Tetragonal Mg2CrCo5B2 from first principles

The starting structure is that of Mg2CrIr5B2 (P4/mbm), with Ir replaced by Co.

VASP relaxed the atoms and the lattice in PBE, with PBE PAW potentials (B, Mg, Cr_pv, Co), a 520 eV cutoff, Gaussian smearing of 0.1 eV and 3×3×10 k-points along the computed cell's own vectors. The spins are collinear and spin–orbit coupling is left out, so no moment has an orbital part. An atom's moment is the part within a sphere round it, so the atoms' moments needn't add up to the cell's. In a test, such moments on V to Ni lay typically 0.2 to 0.4 μB from measured ordered moments. In a test, a search of spin orders like the one below ended with antiparallel spins for three in four known antiferromagnets, and with parallel ones for seven in eight ferromagnets.

Computing times, on virtual CPUs of a shared server
Method | k-points | Work | Runs | Total CPU time
PBE (VASP) | 3×3×10 | 1 cell of 20 atoms, relaxed | 3 | 47 min
A total includes any relaxation, mostly from another method's geometry, and further runs for band edges, spin states, other properties or references, whose cells and meshes can differ.

The PBE formation energy is against the pure elements, each relaxed by the same method, and has no fitted corrections. In a test on known compounds, such values lay typically 0.05 eV per atom from measured enthalpies, and over 0.18 in one case of ten. It doesn't show whether the crystal is stable against other compounds.

Net spin moment of the 20-atom cell: PBE gives 2.50 μB
Formation energy: PBE gives −0.161 eV/atom
Volume: PBE gives 10.64 Å³ per atom

In PBE the state given has antiparallel spins that don't cancel, and no gap or one of under 0.1 eV. Its spins started with sizes of 3 μB on Cr and 2.5 μB on Co. The crystal was first relaxed from a start with parallel spins, and one other pattern of signs was then tried at that geometry. The first state is the one given. The other had antiparallel spins that cancel, and lay within 1 meV per atom of Cr of it, above or below. So small a difference leaves the true order open. The relaxation kept the symmetry of the atoms and their starting spins. Any distortions of under 0.02 Å were then averaged out.

The crystal is tetragonal (P4/mbm). Its 20-atom cell in POSCAR format:
Mg2CrCo5B2
1.0
8.7836 0 0
0 8.7836 0
0 0 2.7593
B Mg Cr Co
4 4 2 10
Direct
0.6214 0.1214 0
0.3786 0.8786 0
0.1214 0.3786 0
0.8786 0.6214 0
0.8229 0.3229 0
0.1771 0.6771 0
0.3229 0.1771 0
0.6771 0.8229 0
0.5 0.5 0
0 0 0
0.5 0 0.5
0 0.5 0.5
0.7175 0.568 0.5
0.2825 0.432 0.5
0.2175 0.932 0.5
0.7825 0.068 0.5
0.432 0.7175 0.5
0.568 0.2825 0.5
0.068 0.2175 0.5
0.932 0.7825 0.5

Spin moments in μB, in the same order of atoms:
PBE: 0.00 0.00 0.00 0.00 0.00 0.00 0.00 0.00 1.03 1.03 −0.23 −0.23 0.12 0.12 0.12 0.12 0.12 0.12 0.12 0.12